Relaxed structures: MgTi2O5

In MgTi2O5, a fraction x of the Ti atoms was replaced by Sn. Every composition used one cell of 16 atoms with 4 of these sites, and the atoms and the lattice relaxed.

MgSn2O5 (Cmcm), relaxed in LDA (Quantum ESPRESSO):
{"group": "Cmcm", "cell": {"a": 3.917, "b": 10.279, "c": 10.124}, "sites": [["Mg", "4c", 0, 0.1884, 0.75], ["O", "4c", 0, 0.2269, 0.25], ["O", "8f", 0, 0.0519, 0.6158], ["O", "8f", 0, 0.3044, 0.5655], ["Sn", "8f", 0, 0.1354, 0.0669]]}
